Relaxed structures: NiWO4

In NiWO4, one Ni atom in 4 was replaced by Al, In or Sb. All runs used one cell of 24 atoms, in which the atoms and the lattice relaxed.

Al substituting for Ni in NiWO4 (P2/c), 1 in 4, spin-polarized, not the ground state, relaxed in r2SCAN:
24
Lattice="-4.5502 0 4.908 4.536 0 4.8988 -4.5431 5.6078 0.0046" pbc="T T T"
W -2.273 1.816 1.228
Ni -4.556 4.738 1.241
O -1.063 0.729 2.083
O -1.279 3.431 2.095
O -3.304 2.204 2.774
O -3.493 4.999 2.984
Al -0.005 0.902 3.678
W -2.291 3.808 3.663
O -5.603 4.999 4.38
O -1.218 2.108 4.512
O -1.103 4.905 4.45
O -5.793 2.204 4.59
O -3.263 3.382 5.237
O 1.052 0.729 5.272
O 1.268 3.431 5.26
O -3.469 0.663 5.384
W -2.28 1.79 6.132
Ni -4.541 4.738 6.124
O -1.092 0.663 6.879
O -1.297 3.382 7.026
O -3.343 2.108 7.751
O -3.458 4.905 7.813
Ni -0.012 0.853 8.581
W -2.27 3.808 8.6

Al substituting for Ni in NiWO4 (P2/c), 1 in 4, spin-polarized, not the ground state, relaxed in PBEsol:
24
Lattice="-4.5218 0 4.8958 4.5064 0 4.8855 -4.5141 5.5849 0.0051" pbc="T T T"
W -2.259 1.824 1.225
Ni -4.528 4.735 1.231
O -1.057 0.722 2.077
O -1.258 3.426 2.076
O -3.291 2.181 2.786
O -3.476 4.972 2.959
Al -0.006 0.88 3.668
W -2.277 3.776 3.655
O -1.087 4.881 4.444
O -5.563 4.972 4.387
O -1.21 2.103 4.493
O -5.748 2.181 4.56
O -3.259 3.381 5.24
O 1.045 0.722 5.259
O 1.247 3.426 5.26
O -3.455 0.666 5.36
W -2.267 1.799 6.116
Ni -4.512 4.735 6.115
O -1.078 0.666 6.871
O -1.275 3.381 6.992
O -3.324 2.103 7.738
O -3.446 4.881 7.787
Ni -0.013 0.832 8.559
W -2.256 3.776 8.577

In substituting for Ni in NiWO4 (P2/c), 1 in 4, spin-polarized, not the ground state, relaxed in r2SCAN:
24
Lattice="-4.7024 0 4.9924 4.6359 0 4.9358 -4.6691 5.6942 0.0283" pbc="T T T"
Ni -4.679 4.782 1.197
W -2.343 1.868 1.255
O -1.15 0.662 1.943
O -1.318 3.432 2.175
O -3.352 2.214 2.84
O -3.572 4.969 2.923
In -0.025 0.955 3.723
W -2.383 3.866 3.738
O -1.169 4.993 4.446
O -5.816 4.969 4.58
O -6.037 2.214 4.663
O -1.349 2.271 4.659
O 1.268 3.432 5.272
O -3.374 3.481 5.303
O -3.576 0.719 5.47
O 1.1 0.662 5.504
W -2.376 1.837 6.219
Ni -4.709 4.782 6.305
O -1.176 0.719 6.969
O -1.378 3.481 7.135
O -3.404 2.271 7.779
O -3.584 4.993 7.993
Ni -0.058 0.896 8.687
W -2.369 3.866 8.701

In substituting for Ni in NiWO4 (P2/c), 1 in 4, spin-polarized, not the ground state, relaxed in PBEsol:
24
Lattice="-4.6697 0 4.9785 4.5988 0 4.9175 -4.6343 5.6797 0.0305" pbc="T T T"
Ni -4.647 4.789 1.182
W -2.326 1.877 1.252
O -1.14 0.653 1.93
O -1.293 3.43 2.153
O -3.332 2.198 2.848
O -3.553 4.945 2.886
In -0.027 0.93 3.711
W -2.368 3.844 3.721
O -1.154 4.979 4.44
O -5.99 2.198 4.635
O -1.329 2.27 4.637
O -5.768 4.945 4.597
O 1.24 3.43 5.269
O -3.358 3.479 5.298
O -3.555 0.728 5.438
O 1.086 0.653 5.492
W -2.361 1.851 6.2
Ni -4.675 4.789 6.301
O -1.168 0.728 6.962
O -1.365 3.479 7.103
O -3.394 2.27 7.764
O -3.568 4.979 7.96
Ni -0.062 0.869 8.659
W -2.355 3.844 8.68

Sb substituting for Ni in NiWO4 (P2/c), 1 in 4, spin-polarized, not the ground state, relaxed in r2SCAN:
24
Lattice="-4.8056 0 5.0798 4.6578 0 4.9491 -4.7317 5.6877 0.0654" pbc="T T T"
Ni -4.743 4.772 1.208
W -2.384 1.896 1.286
O -1.172 0.649 1.894
O -1.357 3.405 2.238
O -3.386 2.195 2.906
O -3.649 4.94 2.956
Sb -0.055 0.962 3.761
W -2.461 3.85 3.813
O -1.226 4.986 4.476
O -6.188 2.195 4.746
O -5.926 4.94 4.696
O -1.43 2.301 4.771
O 1.246 3.405 5.284
O -3.469 3.504 5.369
O -3.664 0.728 5.543
O 1.061 0.649 5.628
W -2.458 1.839 6.301
Ni -4.832 4.772 6.445
O -1.252 0.728 7.059
O -1.448 3.504 7.232
O -3.487 2.301 7.831
O -3.691 4.986 8.126
Ni -0.129 0.896 8.775
W -2.455 3.85 8.789

Sb substituting for Ni in NiWO4 (P2/c), 1 in 4, spin-polarized, not the ground state, relaxed in PBEsol:
24
Lattice="-4.7694 0 5.0545 4.6247 0 4.9264 -4.6971 5.6845 0.0641" pbc="T T T"
Ni -4.709 4.793 1.187
W -2.367 1.904 1.28
O -1.158 0.641 1.873
O -1.322 3.404 2.213
O -3.361 2.184 2.906
O -3.617 4.917 2.9
Sb -0.054 0.945 3.743
W -2.437 3.84 3.782
O -1.206 4.984 4.462
O -6.141 2.184 4.708
O -1.395 2.299 4.732
O -5.886 4.917 4.714
O 1.214 3.404 5.273
O -3.438 3.505 5.349
O -3.637 0.747 5.5
O 1.05 0.641 5.613
W -2.439 1.862 6.27
Ni -4.794 4.793 6.427
O -1.241 0.747 7.04
O -1.44 3.505 7.191
O -3.483 2.299 7.809
O -3.672 4.984 8.078
Ni -0.127 0.873 8.733
W -2.44 3.84 8.758
